Relaxed structures: LuNbSe4

Biaxial strain was applied to LuNbSe4 in the (001) plane. Positive strain is tensile. The atoms and the rest of the lattice relaxed, so that the only stress is the imposed one.

LuNbSe4 (C2/c), -1% biaxial strain in the (001) plane, relaxed in r2SCAN (VASP):
{"group": "C2/c", "cell": {"a": 7.995, "b": 13.876, "c": 6.424, "beta": 126.26}, "sites": [["Lu", "4e", 0, 0.1285, 0.75], ["Nb", "4e", 0, 0.4161, 0.25], ["Se", "8f", 0.1234, 0.2896, 0.1082], ["Se", "8f", 0.2379, 0.0356, 0.2578]]}

LuNbSe4 (C2/c), -1% biaxial strain in the (001) plane, relaxed in PBEsol (VASP):
{"group": "C2/c", "cell": {"a": 7.782, "b": 13.706, "c": 6.334, "beta": 125.34}, "sites": [["Lu", "4e", 0, 0.1293, 0.75], ["Nb", "4e", 0, 0.4186, 0.25], ["Se", "8f", 0.1134, 0.289, 0.093], ["Se", "8f", 0.2343, 0.0366, 0.2561]]}

LuNbSe4 (C2/c), -0.5% biaxial strain in the (001) plane, relaxed in r2SCAN (VASP):
{"group": "C2/c", "cell": {"a": 8.035, "b": 13.946, "c": 6.417, "beta": 126.52}, "sites": [["Lu", "4e", 0, 0.1284, 0.75], ["Nb", "4e", 0, 0.4155, 0.25], ["Se", "8f", 0.125, 0.29, 0.1103], ["Se", "8f", 0.2383, 0.0352, 0.2578]]}

LuNbSe4 (C2/c), -0.5% biaxial strain in the (001) plane, relaxed in PBEsol (VASP):
{"group": "C2/c", "cell": {"a": 7.821, "b": 13.775, "c": 6.328, "beta": 125.61}, "sites": [["Lu", "4e", 0, 0.1294, 0.75], ["Nb", "4e", 0, 0.4181, 0.25], ["Se", "8f", 0.1147, 0.2893, 0.0946], ["Se", "8f", 0.2348, 0.036, 0.2558]]}

LuNbSe4 (C2/c), +0.5% biaxial strain in the (001) plane, relaxed in PBEsol (VASP):
{"group": "C2/c", "cell": {"a": 7.9, "b": 13.914, "c": 6.318, "beta": 126.13}, "sites": [["Lu", "4e", 0, 0.1297, 0.75], ["Nb", "4e", 0, 0.4172, 0.25], ["Se", "8f", 0.1174, 0.29, 0.098], ["Se", "8f", 0.2358, 0.0347, 0.2553]]}

LuNbSe4 (C2/c), +1% biaxial strain in the (001) plane, relaxed in r2SCAN (VASP):
{"group": "C2/c", "cell": {"a": 8.156, "b": 14.156, "c": 6.4, "beta": 127.26}, "sites": [["Lu", "4e", 0, 0.1281, 0.75], ["Nb", "4e", 0, 0.414, 0.25], ["Se", "8f", 0.1299, 0.2912, 0.1167], ["Se", "8f", 0.2397, 0.034, 0.2576]]}

LuNbSe4 (C2/c), +1% biaxial strain in the (001) plane, relaxed in PBEsol (VASP):
{"group": "C2/c", "cell": {"a": 7.939, "b": 13.983, "c": 6.313, "beta": 126.39}, "sites": [["Lu", "4e", 0, 0.1298, 0.75], ["Nb", "4e", 0, 0.4168, 0.25], ["Se", "8f", 0.1188, 0.2904, 0.0997], ["Se", "8f", 0.2363, 0.0341, 0.255]]}

LuNbSe4 (C2/c), +1% biaxial strain in the (001) plane, other dimensions held, relaxed in r2SCAN (VASP):
{"group": "C2/c", "cell": {"a": 8.156, "b": 14.156, "c": 6.433, "beta": 127.04}, "sites": [["Lu", "4e", 0, 0.1277, 0.75], ["Nb", "4e", 0, 0.4143, 0.25], ["Se", "8f", 0.1294, 0.2915, 0.116], ["Se", "8f", 0.24, 0.0342, 0.2583]]}

LuNbSe4 (C2/c), +1% biaxial strain in the (001) plane, other dimensions held, relaxed in PBEsol (VASP):
{"group": "C2/c", "cell": {"a": 7.939, "b": 13.983, "c": 6.345, "beta": 126.14}, "sites": [["Lu", "4e", 0, 0.1297, 0.75], ["Nb", "4e", 0, 0.4171, 0.25], ["Se", "8f", 0.118, 0.2907, 0.0986], ["Se", "8f", 0.2367, 0.0343, 0.2558]]}
